Tetragonal Li2Mn2PAs from first principles

Li2Mn2PAs was modelled from Na2Mn2PAs (P4mm; itself made from NaMnAs by substitution) by replacing Na by Li.

VASP relaxed the cell in PBE, with PBE PAW potentials (Li_sv, P, Mn_pv, As), a 520 eV cutoff, Gaussian smearing of 0.1 eV. A copy was also relaxed with the machine-learned potential MACE-MPA-0.

Computing times, on virtual CPUs of a shared server
Method | k-points | One run
PBE (VASP) | 10×10×6 | 1.8 min on 4 CPUs
MACE-MPA-0 | n/a | under 1 s on 1 CPU
One run is the wall time to compute the 6-atom cell from scratch, at fixed geometry with those k-points, plus any analysis of its bands, orbitals and charges, which differs between methods.

The formation energy's elemental references include antiferromagnetic fcc Mn and orthorhombic P. Bulk Li2Mn2PAs was computed with one antiparallel order, which can lower its symmetry. At its relaxed geometry under PBE, the parallel order ends about 160 meV per magnetic atom higher, and no other order was tried.

The crystal is tetragonal (P4mm). Its primitive cell in JSON:
{"lattice_angstrom": [[3.8526, 0.0, 0.0], [0.0, 3.8518, 0.0], [0.0, 0.0, 6.2965]], "species": ["Li", "Li", "P", "Mn", "Mn", "As"], "fractional": [[0.5, 0.5, 0.6566], [0.0, 0.0, 0.3523], [0.0, 0.0, 0.7703], [0.5, 0.0, 0.9911], [0.0, 0.5, 0.9911], [0.5, 0.5, 0.2386]]}

Band gap (eV): PBE gives 0.02
Formation energy (eV/atom): PBE gives −0.573, MACE-MPA-0 gives −0.580
Volume per atom (Å³): PBE gives 15.57, MACE-MPA-0 gives 14.38
Bulk modulus (GPa): MACE-MPA-0 gives 72

At 0 K, MACE-MPA-0 finds no imaginary vibration in a supercell of 48 atoms.